Computed properties of SnReTe4 (P-6m2)

SnReTe4 was modelled from MoReS4 (P-6m2; itself made from MoS2 by substitution) by replacing S by Te, then replacing Mo by Sn.

Method
The geometry is from rev-vdW-DF2 (VASP, 450 eV cutoff) under symmetry constraints. Single-point runs followed with rSCAN (GPAW).

Computing times, on virtual CPUs of a shared server
Method | k-points | One run
rev-vdW-DF2 (VASP) | 11×11×3 | not given
rSCAN (GPAW) | 11×11×3 | 4.6 min on 4 CPUs
One run is the wall time to compute the 6-atom cell from scratch, at fixed geometry with those k-points, plus any analysis of its bands, orbitals and charges, which differs between methods.

A machine-learned potential finds that this structure, once disturbed, distorts and gains at least 99 meV per atom. The density of states is a broadened average over interpolated bands, and can be 20% or more from the value at the Fermi level itself.

Structure
{"space_group": "P-6m2 (No. 187)", "abc_angstrom": [3.689, 3.689, 14.426], "angles": [90, 90, 120], "sites": [["Te", "2i", 0.6667, 0.3333, 0.3441], ["Te", "2h", 0.3333, 0.6667, 0.1165], ["Sn", "1d", 0.3333, 0.6667, 0.5], ["Re", "1e", 0.6667, 0.3333, 0]]}

Stability
In rev-vdW-DF2 it is unstable against its elements.

Properties
Property | Method and value
Formation energy (eV/atom) | rev-vdW-DF2 gives 0.139
Volume per atom (Å³) | rev-vdW-DF2 gives 28.33
Density of states at E_F (states/eV per atom) | rev-vdW-DF2 gives 0.72, rSCAN gives 0.65

It has no band gap in rev-vdW-DF2, and the states at the Fermi level are mainly Re d and Te p.